Crystal record: Hf2Zr4PtAu3Ni2Al6 (Cm)

This crystal was built from HfZr2Pt2NiAl3 (Amm2) by replacing 75% of the Pt by Au in an ordered pattern.

r2SCAN: meta-GGA DFT (our DFT code), gave the structure
HSE06: hybrid DFT (our DFT code), relaxed for itself
PBEsol: plane-wave DFT (our DFT code), relaxed for itself

Computing times, on virtual CPUs of a shared AMD EPYC server
Method | k-points | One run
r2SCAN (our DFT code) | 5×5×5 | 3.1 min on 2 CPUs
r2SCAN (VASP) | 5×5×5 | not given
PBEsol (our DFT code) | 5×5×5 | 3.3 min on 1 CPU
MGGAC (VASP) | 5×5×5 | not given
r2SCAN+rVV10 (our DFT code) | 5×5×5 | 1.8 min on 2 CPUs
HSEsol (our DFT code) | 5×5×5 | 3 min on 16 CPUs
HSE06 (our DFT code) | 5×5×5 | 2.3 min on 16 CPUs
One run is the wall time to compute the 18-atom cell from scratch, at fixed geometry with those k-points, plus any analysis of its bands, orbitals and charges, which differs between methods.

The properties listed below are for a state with no moment on Ni. HSE06 tends to make a metal's bands too wide and its moments too large, so a GGA is often nearer to measurement. The density of states is a broadened average over interpolated bands, and can be 20% or more from the value at the Fermi level itself.

The crystal is monoclinic (Cm). Its primitive cell in extended XYZ format, in Å:
18
Lattice="-7.9625 0 0 0 0.0023 6.7755 3.9812 5.8055 3.3897" pbc="T T T"
Al 1.991 5.805 5.868
Al -1.991 5.796 5.887
Al -1.991 1.382 4.871
Al -5.972 1.387 4.881
Al 1.991 4.425 8.286
Al -1.991 4.44 8.27
Ni 3.977 5.806 7.5
Ni 0.004 5.806 7.5
Zr 0.032 2.35 2.734
Zr -4.013 2.35 2.734
Zr -4.018 3.479 6.085
Zr 0.036 3.479 6.085
Hf 3.934 5.778 3.407
Hf 0.047 5.778 3.407
Au -5.972 1.884 7.461
Au -1.991 1.947 7.463
Au -1.991 3.897 4.073
Pt 1.991 3.897 4.076

At 0 K, the machine-learned potential SevenNet-l3i5 finds no imaginary vibration in a supercell of 36 atoms.

Property | Method and value
Formation energy (eV/atom) | r2SCAN gives −0.778, HSE06 gives −0.784, PBEsol gives −0.737
Volume per atom (Å³) | r2SCAN gives 17.40, HSE06 gives 17.38, PBEsol gives 17.12
Density of states within 0.4 eV of E_F (states/eV per atom) | r2SCAN gives 0.45, HSE06 gives 0.36, PBEsol gives 0.51

It has no band gap in r2SCAN. It has none in HSEsol or HSE06 either.